Relaxed structures: Cu2CdGeS4

Films of Cu2CdGeS4 with (100) faces were cut to different thicknesses. Each has the bulk's composition, and bare surfaces. Indices refer to the conventional cell of the ordered crystal (I-42m). The in-plane lattice was held at the bulk's, and all atoms relaxed.

The (100) surface of Cu2CdGeS4 (I-42m), 5.5 Å film, relaxed in r2SCAN (VASP):
16
Lattice="5.4985 0 0 0 10.4702 0 0 0 18.2193" pbc="T T F"
S 1.418 1.296 6.42
S 4.08 9.174 6.42
Ge 2.749 0 7.497
Cu 0.114 2.047 8.011
Cu 5.384 8.423 8.011
Cd 2.749 5.235 8.355
S 3.741 1.443 9.076
S 0.992 3.792 9.144
S 4.507 6.678 9.144
S 1.757 9.027 9.076
Cd 0 0 9.864
Cu 2.863 3.188 10.209
Cu 2.635 7.282 10.209
Ge 0 5.235 10.722
S 4.167 3.939 11.799
S 1.331 6.531 11.799

The (100) surface of Cu2CdGeS4 (I-42m), 5.5 Å film, relaxed in PBEsol (GPAW):
16
Lattice="5.4539 0 0 0 10.4676 0 0 0 18.2193" pbc="T T F"
S 1.388 1.3 6.414
S 4.066 9.168 6.414
Ge 2.727 0 7.512
Cu 0.101 2.041 8.012
Cu 5.352 8.427 8.012
Cd 2.727 5.234 8.407
S 3.7 1.448 9.101
S 0.973 3.785 9.118
S 4.48 6.682 9.118
S 1.753 9.019 9.101
Cd 0 0 9.813
Cu 2.828 3.193 10.207
Cu 2.626 7.274 10.207
Ge 0 5.234 10.708
S 4.115 3.934 11.805
S 1.339 6.534 11.805

The (100) surface of Cu2CdGeS4 (I-42m), 8.2 Å film, relaxed in r2SCAN (VASP):
24
Lattice="5.4985 0 0 0 10.4702 0 0 0 20.9471" pbc="T T F"
S 1.6 1.412 6.333
S 3.898 9.058 6.333
Ge 2.749 0 7.502
Cu 0.22 1.907 7.897
Cu 5.278 8.563 7.897
Cd 2.749 5.235 8.34
S 3.924 1.36 8.993
S 1.575 9.11 8.993
S 1.092 3.689 9.13
S 4.407 6.781 9.13
Cd 0 0 10.474
Cu 2.749 2.682 10.474
Ge 0 5.235 10.474
Cu 2.749 7.789 10.474
S 4.407 3.689 11.817
S 1.092 6.781 11.817
S 1.575 1.36 11.954
S 3.924 9.11 11.954
Cd 2.749 5.235 12.607
Cu 5.278 1.907 13.05
Cu 0.22 8.563 13.05
Ge 2.749 0 13.445
S 3.898 1.412 14.614
S 1.6 9.058 14.614

The (100) surface of Cu2CdGeS4 (I-42m), 8.2 Å film, relaxed in PBEsol (GPAW):
24
Lattice="5.4539 0 0 0 10.4676 0 0 0 20.9471" pbc="T T F"
S 1.585 1.409 6.329
S 3.869 9.059 6.329
Ge 2.727 0 7.533
Cu 0.214 1.877 7.898
Cu 5.24 8.59 7.898
Cd 2.727 5.234 8.557
S 3.891 1.366 9.032
S 1.562 9.102 9.032
S 1.066 3.643 9.108
S 4.388 6.824 9.108
Cd 0 0 10.474
Cu 2.727 2.739 10.474
Ge 0 5.234 10.474
Cu 2.727 7.728 10.474
S 4.388 3.643 11.839
S 1.066 6.824 11.839
S 1.562 1.366 11.915
S 3.891 9.102 11.915
Cd 2.727 5.234 12.39
Cu 5.24 1.877 13.049
Cu 0.214 8.59 13.049
Ge 2.727 0 13.414
S 3.869 1.409 14.618
S 1.585 9.059 14.618

The (100) surface of Cu2CdGeS4 (I-42m), 10.9 Å film, relaxed in r2SCAN (VASP):
32
Lattice="5.4985 0 0 0 10.4702 0 0 0 23.6749" pbc="T T F"
S 1.543 1.384 6.322
S 3.955 9.086 6.322
Ge 2.749 0 7.454
Cu 0.173 1.919 7.888
Cu 5.325 8.551 7.888
Cd 2.749 5.235 8.557
S 3.862 1.378 8.977
S 1.636 9.092 8.977
S 0.988 3.733 9.138
S 4.51 6.738 9.138
Cd 0 0 10.304
Cu 2.612 2.652 10.41
Cu 2.886 7.818 10.41
Ge 0 5.235 10.576
S 4.142 3.828 11.711
S 1.356 6.642 11.711
S 1.393 1.407 11.964
S 4.105 9.063 11.964
Ge 2.749 0 13.099
Cu 5.362 2.583 13.264
Cu 0.137 7.887 13.264
Cd 2.749 5.235 13.371
S 3.737 1.503 14.537
S 1.761 8.968 14.537
S 1.113 3.857 14.698
S 4.386 6.613 14.698
Cd 0 0 15.118
Cu 2.923 3.316 15.787
Cu 2.576 7.154 15.787
Ge 0 5.235 16.221
S 4.292 3.851 17.353
S 1.206 6.619 17.353

The (100) surface of Cu2CdGeS4 (I-42m), 10.9 Å film, relaxed in PBEsol (GPAW):
32
Lattice="5.4539 0 0 0 10.4676 0 0 0 23.6749" pbc="T T F"
S 1.534 1.402 6.342
S 3.92 9.066 6.342
Ge 2.727 0 7.496
Cu 0.178 1.903 7.921
Cu 5.276 8.564 7.921
Cd 2.727 5.234 8.693
S 3.832 1.38 9.025
S 1.622 9.088 9.025
S 0.966 3.714 9.131
S 4.488 6.754 9.131
Cd 0 0 10.322
Cu 2.584 2.687 10.419
Cu 2.87 7.781 10.419
Ge 0 5.234 10.595
S 4.089 3.805 11.74
S 1.365 6.662 11.74
S 1.362 1.429 11.935
S 4.092 9.039 11.935
Ge 2.727 0 13.08
Cu 5.311 2.547 13.256
Cu 0.143 7.921 13.256
Cd 2.727 5.234 13.352
S 3.693 1.52 14.544
S 1.761 8.948 14.544
S 1.105 3.854 14.65
S 4.349 6.614 14.65
Cd 0 0 14.981
Cu 2.905 3.331 15.754
Cu 2.549 7.137 15.754
Ge 0 5.234 16.179
S 4.261 3.832 17.333
S 1.193 6.635 17.333

The (100) surface of Cu2CdGeS4 (I-42m), 13.6 Å film, relaxed in r2SCAN (VASP):
40
Lattice="5.4985 0 0 0 10.4702 0 0 0 26.4026" pbc="T T F"
S 1.588 1.417 6.303
S 3.911 9.053 6.303
Ge 2.749 0 7.445
Cu 0.191 1.91 7.856
Cu 5.307 8.561 7.856
Cd 2.749 5.235 8.466
S 3.902 1.352 8.961
S 1.597 9.118 8.961
S 1.019 3.717 9.112
S 4.479 6.753 9.112
Cd 0 0 10.387
Cu 2.661 2.638 10.381
Cu 2.837 7.833 10.381
Ge 0 5.235 10.509
S 4.204 3.811 11.69
S 1.294 6.659 11.69
S 1.492 1.396 11.954
S 4.006 9.074 11.954
Ge 2.749 0 13.201
Cu 0 2.609 13.201
Cd 2.749 5.235 13.201
Cu 0 7.861 13.201
S 4.006 1.396 14.449
S 1.492 9.074 14.449
S 1.294 3.811 14.713
S 4.204 6.659 14.713
Ge 0 5.235 15.894
Cd 0 0 16.016
Cu 2.837 2.638 16.021
Cu 2.661 7.833 16.021
S 4.479 3.717 17.291
S 1.019 6.753 17.291
S 1.597 1.352 17.442
S 3.902 9.118 17.442
Cd 2.749 5.235 17.937
Cu 5.307 1.91 18.547
Cu 0.191 8.561 18.547
Ge 2.749 0 18.957
S 3.911 1.417 20.1
S 1.588 9.053 20.1

The (100) surface of Cu2CdGeS4 (I-42m), 13.6 Å film, relaxed in PBEsol (GPAW):
40
Lattice="5.4539 0 0 0 10.4676 0 0 0 26.4026" pbc="T T F"
S 1.573 1.423 6.331
S 3.881 9.044 6.331
Ge 2.727 0 7.501
Cu 0.196 1.89 7.898
Cu 5.258 8.577 7.898
Cd 2.727 5.234 8.658
S 3.871 1.357 9.023
S 1.583 9.111 9.023
S 0.994 3.69 9.121
S 4.459 6.778 9.121
Cd 0 0 10.414
Cu 2.634 2.678 10.405
Cu 2.819 7.789 10.405
Ge 0 5.234 10.541
S 4.151 3.791 11.731
S 1.303 6.677 11.731
S 1.468 1.407 11.942
S 3.986 9.061 11.942
Ge 2.727 0 13.201
Cu 0 2.597 13.201
Cd 2.727 5.234 13.201
Cu 0 7.871 13.201
S 3.986 1.407 14.461
S 1.468 9.061 14.461
S 1.303 3.791 14.672
S 4.151 6.677 14.672
Ge 0 5.234 15.861
Cd 0 0 15.989
Cu 2.819 2.678 15.998
Cu 2.634 7.789 15.998
S 4.459 3.69 17.281
S 0.994 6.778 17.281
S 1.583 1.357 17.38
S 3.871 9.111 17.38
Cd 2.727 5.234 17.745
Cu 5.258 1.89 18.505
Cu 0.196 8.577 18.505
Ge 2.727 0 18.902
S 3.881 1.423 20.072
S 1.573 9.044 20.072
